Relaxed structures: Ni3Cu

In Ni3Cu, every Ni atom was replaced by Fe, Co or Pd. Each began in the structure of Ni3Cu, and the atoms and the lattice relaxed within its symmetry.

Fe3Cu (Cmmm), spin-polarized, unstable to distortion according to a learned potential, relaxed in PBEsol (VASP):
{"group": "Cmmm", "cell": {"a": 4.98, "b": 7.262, "c": 2.448}, "sites": [["Cu", "2d", 0, 0, 0.5], ["Fe", "2c", 0, 0.5, 0.5], ["Fe", "4e", 0.25, 0.25, 0]]}

Co3Cu (Cmmm), spin-polarized, relaxed in PBEsol (VASP):
{"group": "Cmmm", "cell": {"a": 4.926, "b": 6.998, "c": 2.462}, "sites": [["Co", "2c", 0, 0.5, 0.5], ["Co", "4e", 0.25, 0.25, 0], ["Cu", "2d", 0, 0, 0.5]]}

Pd3Cu (Cmmm), held on the lattice of Ni3Cu, relaxed in PBEsol (VASP):
{"group": "Cmmm", "cell": {"a": 4.927, "b": 6.992, "c": 2.456}, "sites": [["Cu", "2d", 0, 0, 0.5], ["Pd", "2c", 0, 0.5, 0.5], ["Pd", "4e", 0.25, 0.25, 0]]}
